Relaxed structures: Sn3SiGe4

The amount of Sb in Sn3SiGe4 was varied, by putting it in place of one Ge atom (next to 1 Ge and 3 Si) in cells of 32 and 8 atoms. In each cell the atoms and the lattice relaxed.

Sb substituting for Ge (next to 1 Ge and 3 Si) in Sn3SiGe4 (P3m1), 6.25% Sb, spin-polarized, relaxed in PBEsol (GPAW):
{"group": "P3m1", "cell": {"a": 8.499, "c": 13.841}, "sites": [["Ge", "1a", 0, 0, 0.0858], ["Ge", "1a", 0, 0, 0.4155], ["Ge", "1c", "2/3", "1/3", 0.6717], ["Ge", "3d", 0.0018, 0.5009, 0.0754], ["Ge", "3d", 0.1682, 0.3364, 0.6695], ["Ge", "3d", 0.5001, 0.0002, 0.4138], ["Ge", "3d", 0.5007, 0.0014, 0.8974], ["Sb", "1a", 0, 0, 0.8951], ["Si", "1c", "2/3", "1/3", 0.8475], ["Si", "3d", 0.1775, 0.355, 0.8439], ["Sn", "1a", 0, 0, 0.6069], ["Sn", "1b", "1/3", "2/3", 0.1432], ["Sn", "1b", "1/3", "2/3", 0.3481], ["Sn", "3d", 0.3331, 0.1665, 0.3483], ["Sn", "3d", 0.3382, 0.1691, 0.1433], ["Sn", "3d", 0.5008, 0.0016, 0.6038]]}

Sb substituting for Ge (next to 1 Ge and 3 Si) in Sn3SiGe4 (P3m1), 25% Sb, relaxed in PBEsol (GPAW):
8
Lattice="2.1868 -3.7876 0 -4.3736 0 0 0 0 -13.7085" pbc="T T T"
Sb 0 0 -12.242
Si -2.187 -1.263 -11.511
Ge -2.187 -1.263 -9.1
Sn 0 0 -8.308
Ge 0 0 -5.664
Sn 0 -2.525 -4.834
Sn 0 -2.525 -1.988
Ge 0 0 -1.188
